Crystal record: Ti2RhAl (P4/mmm)

Ti2RhAl was built from Ti2CuAl (P4/mmm; itself made from TiAl by substitution) by replacing Cu by Rh.

Structure relaxed by PBEsol in the program Quantum ESPRESSO. Also run on that structure: LAK (VASP). Relaxed separately: the machine-learned potential MACE-MPA-0.

Computing times, on virtual CPUs of a shared server
Method | k-points | One run
PBEsol (Quantum ESPRESSO) | 10×10×9 | 4.2 min on 1 CPU
LAK (VASP) | 10×10×9 | not given
MACE-MPA-0 | n/a | under 1 s on 1 CPU
One run is the wall time to compute the 4-atom cell from scratch, at fixed geometry with those k-points, plus any analysis of its bands, orbitals and charges, which differs between methods.

The density of states is a broadened average over interpolated bands, and can be 20% or more from the value at the Fermi level itself. The Fermi velocity is from interpolated bands, which at times puts it 10 to 20% too low.

The crystal is tetragonal (P4/mmm). Its primitive cell in POSCAR format:
Ti2RhAl
1.0
3.8006 0 0
0 3.8006 0
0 0 4.0982
Al Ti Rh
1 2 1
Direct
0.5 0.5 0
0 0.5 0.5
0.5 0 0.5
0 0 0

At 0 K, MACE-MPA-0 finds it unstable, with imaginary vibration in a supercell of 32 atoms (down to 59i cm⁻¹).

Property | Method and value
Formation energy (eV/atom) | PBEsol gives −0.576, MACE-MPA-0 gives −0.577
Volume per atom (Å³) | PBEsol gives 14.80, MACE-MPA-0 gives 15.30
Bulk modulus (GPa) | MACE-MPA-0 gives 148
Density of states at E_F (states/eV per atom) | PBEsol gives 1.08, LAK gives 0.94
Mean Fermi velocity (10⁵ m/s) | PBEsol gives 3.3, LAK gives 3.5

It has no band gap in PBEsol, and the states at the Fermi level are mainly Ti d.